Relaxed structures: Cd2SeTe

The amount of Sb in Cd2SeTe was varied, by putting it in place of one Te atom in cells of 32 and 16 atoms. In each cell the atoms and the lattice relaxed.

Sb substituting for Te in Cd2SeTe (P-4m2), 12.5% Sb, relaxed in LDA (VASP):
{"group": "I-42m", "cell": {"a": 12.435, "c": 12.449}, "sites": [["Cd", "8i", 0.1212, 0.1212, 0.3667], ["Cd", "8i", 0.1254, 0.1254, 0.8661], ["Cd", "16j", 0.1244, 0.3738, 0.6334], ["Sb", "2b", 0, 0, 0.5], ["Se", "16j", 0.0005, 0.2505, 0.2488], ["Te", "2a", 0, 0, 0], ["Te", "4c", 0, 0.5, 0], ["Te", "8i", 0.2488, 0.2488, 0.4991]]}

Sb substituting for Te in Cd2SeTe (P-4m2), 25% Sb, relaxed in LDA (VASP) (doubtful):
{"group": "I-4m2", "cell": {"a": 8.636, "c": 12.87}, "sites": [["Cd", "8i", 0, 0.2483, 0.8827], ["Cd", "8i", 0, 0.2576, 0.3848], ["Sb", "2c", 0, 0.5, 0.25], ["Se", "8g", 0.2492, 0.2492, 0], ["Te", "2d", 0, 0.5, 0.75], ["Te", "4e", 0, 0, 0.2532]]}
